Tetragonal Hf4N5 from first principles

Hf4N5 was modelled from Ti4O5 (I4/m) by replacing Ti by Hf, then replacing O by N.

Method
VASP relaxed the cell in r2SCAN, with PBE PAW potentials (N, Hf_pv), a 520 eV cutoff, Gaussian smearing of 0.1 eV. A copy was also relaxed with the machine-learned potential MACE-MPA-0.

Computing times, on virtual CPUs of a shared AMD EPYC server
Method | k-points | One run
r2SCAN (VASP) | 9×9×9 | not given
r2SCAN (GPAW) | 9×9×9 | 14 min on 8 CPUs
mBEEF (VASP) | 9×9×9 | not given
MACE-MPA-0 | n/a | under 1 s on 1 CPU
One run is the wall time to compute the 9-atom cell from scratch, at fixed geometry with those k-points, plus any analysis of its bands, orbitals and charges, which differs between methods.

The density of states is a broadened average over interpolated bands, and can be 20% or more from the value at the Fermi level itself.

Structure
Tetragonal, I4/m (No. 87), with a = 7.133 Å, c = 4.401 Å
N 2a (0, 0, 0), 8h (0.391, 0.183, 0)
Hf 8h (0.103, 0.289, 0)

Stability
At 0 K, MACE-MPA-0 finds no imaginary vibration in a supercell of 72 atoms.

Properties
Property | r2SCAN | MACE-MPA-0
Formation energy (eV/atom) | −1.965 | −1.791
Volume per atom (Å³) | 12.44 | 12.66
Bulk modulus (GPa) | n/a | 200
Density of states within 0.4 eV of E_F (states/eV per atom) | 0.18 | n/a

It has no band gap in r2SCAN, and the states at the Fermi level are mainly Hf d.